Orthorhombic FeCo2Ge2 from first principles

The starting structure is a calculated one from the Alexandria database (agm005842449).

The geometry is from PBEsol (Quantum ESPRESSO, 40 Ry cutoff) under symmetry constraints. Single-point runs followed with r2SCAN (GPAW) and OFR2 (VASP). Values from the machine-learned potential MACE-MPA-0 follow a separate relaxation.

Computing times, on virtual CPUs of a shared Intel Xeon server
Method | k-points | One run
PBEsol (Quantum ESPRESSO) | 6×8×5 | 3.3 min on 16 CPUs
r2SCAN (GPAW) | 6×8×5 | not given
OFR2 (VASP) | 6×8×5 | not given
MACE-MPA-0 | n/a | under 1 s on 1 CPU
PBEsol+DMFT (w2dynamics) | 10×8×6 | not given
One run is the wall time to compute the 10-atom cell from scratch, at fixed geometry with those k-points, plus any analysis of its bands, orbitals and charges, which differs between methods. DMFT's k-points and times are for primitive cells, which can have fewer atoms, and one run covers its bands and all the iterations of its loop.

OFR2 is an orbital-free form of r2SCAN, made for metals, which takes the density's Laplacian in place of the kinetic energy density. The density of states is a broadened average over interpolated bands, and can be 20% or more from the value at the Fermi level itself. The spins were started parallel, and another order may lie lower.

The crystal is orthorhombic (Pmma). Its primitive cell in extended XYZ format, in Å:
10
Lattice="4.9181 0 0 0 3.7646 0 0 0 6.657" pbc="T T T"
Fe 2.459 0 0
Fe 0 0 0
Co 2.459 1.882 3.329
Co 0 1.882 3.329
Co 3.689 1.882 1.116
Co 1.23 1.882 5.541
Ge 3.689 0 2.521
Ge 1.23 0 4.136
Ge 3.689 1.882 5.379
Ge 1.23 1.882 1.278

Property | Method and value
Formation energy (eV/atom) | PBEsol gives −0.215, MACE-MPA-0 gives −0.173
Spin moment per atom (μB) | PBEsol gives 0.53, r2SCAN gives 0.66, OFR2 gives 0.56
Volume per atom (Å³) | PBEsol gives 12.33, MACE-MPA-0 gives 12.86
Bulk modulus (GPa) | MACE-MPA-0 gives 166
Density of states within 0.4 eV of E_F (states/eV per atom) | PBEsol gives 0.86, r2SCAN gives 0.64, OFR2 gives 0.77

It has no band gap in PBEsol, and the states at the Fermi level are mainly Co d and Fe d. Dynamical mean-field theory (PBEsol+DMFT in w2dynamics; U = 7.3 eV and J = 0.88 eV on Co d; U = 6.6 eV and J = 0.82 eV on Fe d) describes the paramagnet at 600 K. Such results depend on U and J. The paramagnet is a bad metal, in which d electrons of Fe scatter too strongly to form quasiparticles, so it has no mass enhancement. It has unscreened d moments of up to 2.0 μB.

At 0 K, MACE-MPA-0 finds no imaginary vibration in a supercell of 80 atoms.